Relaxed structures: CdCl2

In CdCl2, every Cd atom was replaced by Mg, Ca or Zn. Each began in the structure of CdCl2, and the atoms and the lattice relaxed within its symmetry.

CdCl2 (R-3m), relaxed in PBE+D3(BJ) (our DFT code):
{"group": "R-3m", "cell": {"a": 3.856, "c": 17.575}, "sites": [["Cd", "3a", 0, 0, 0], ["Cl", "6c", 0, 0, 0.2513]]}

CdCl2 (R-3m), relaxed in LDA (CP2K):
{"group": "R-3m", "cell": {"a": 3.809, "c": 16.784}, "sites": [["Cd", "3a", 0, 0, 0], ["Cl", "6c", 0, 0, 0.2485]]}

CaCl2 (R-3m), relaxed in PBE+D3(BJ) (our DFT code):
{"group": "R-3m", "cell": {"a": 4.111, "c": 16.762}, "sites": [["Ca", "3a", 0, 0, 0], ["Cl", "6c", 0, 0, 0.2511]]}

CaCl2 (R-3m), relaxed in r2SCAN+D3(BJ)-ATM (our DFT code):
{"group": "R-3m", "cell": {"a": 4.109, "c": 16.912}, "sites": [["Ca", "3a", 0, 0, 0], ["Cl", "6c", 0, 0, 0.2518]]}

CaCl2 (R-3m), relaxed in LDA (CP2K) (doubtful: it relaxed to a cell whose proportions differ from the given one's by over 8%):
{"group": "R-3m", "cell": {"a": 4.15, "c": 14.988}, "sites": [["Ca", "3a", 0, 0, 0], ["Cl", "6c", 0, 0, 0.2472]]}

ZnCl2 (R-3m), relaxed in PBE+D3(BJ) (our DFT code) (doubtful):
{"group": "R-3m", "cell": {"a": 3.557, "c": 17.567}, "sites": [["Cl", "6c", 0, 0, 0.2553], ["Zn", "3a", 0, 0, 0]]}

ZnCl2 (R-3m), relaxed in LDA (CP2K):
{"group": "R-3m", "cell": {"a": 3.485, "c": 16.95}, "sites": [["Cl", "6c", 0, 0, 0.2537], ["Zn", "3a", 0, 0, 0]]}

CaCl2 (R-3m), held on the lattice of CdCl2, relaxed in PBE+D3(BJ) (our DFT code):
{"group": "R-3m", "cell": {"a": 3.856, "c": 17.575}, "sites": [["Ca", "3a", 0, 0, 0], ["Cl", "6c", 0, 0, 0.2478]]}

CaCl2 (R-3m), held on the lattice of CdCl2, relaxed in r2SCAN+D3(BJ)-ATM (our DFT code):
{"group": "R-3m", "cell": {"a": 3.844, "c": 17.607}, "sites": [["Ca", "3a", 0, 0, 0], ["Cl", "6c", 0, 0, 0.2479]]}

CaCl2 (R-3m), held on the lattice of CdCl2, relaxed in LDA (CP2K):
{"group": "R-3m", "cell": {"a": 3.809, "c": 16.784}, "sites": [["Ca", "3a", 0, 0, 0], ["Cl", "6c", 0, 0, 0.245]]}
